Relaxed structures: Si5Ge4Sn

In Si5Ge4Sn, every Si atom was replaced by Ta or Pb. Each began in the structure of Si5Ge4Sn, and the atoms and the lattice relaxed within its symmetry.

Si5Ge4Sn (Imm2), relaxed in r2SCAN (VASP):
{"group": "Imm2", "cell": {"a": 3.981, "b": 3.986, "c": 28.27}, "sites": [["Ge", "2a", 0, 0, 0.1446], ["Ge", "2a", 0, 0, 0.5479], ["Ge", "2a", 0, 0, 0.7452], ["Ge", "2b", 0, 0.5, 0.6953], ["Si", "2a", 0, 0, 0.3596], ["Si", "2a", 0, 0, 0.9527], ["Si", "2b", 0, 0.5, 0.0964], ["Si", "2b", 0, 0.5, 0.4993], ["Si", "2b", 0, 0.5, 0.9058], ["Sn", "2b", 0, 0.5, 0.3033]]}

Pb5Ge4Sn (Imm2), unstable to distortion according to a learned potential, relaxed in PBEsol (VASP):
{"group": "Imm2", "cell": {"a": 4.393, "b": 4.451, "c": 33.408}, "sites": [["Ge", "2a", 0, 0, 0.6977], ["Ge", "2b", 0, 0.5, 0.1589], ["Ge", "2b", 0, 0.5, 0.5624], ["Ge", "2b", 0, 0.5, 0.7364], ["Pb", "2a", 0, 0, 0.1111], ["Pb", "2a", 0, 0, 0.5149], ["Pb", "2a", 0, 0, 0.8959], ["Pb", "2b", 0, 0.5, 0.3367], ["Pb", "2b", 0, 0.5, 0.9543], ["Sn", "2a", 0, 0, 0.2817]]}
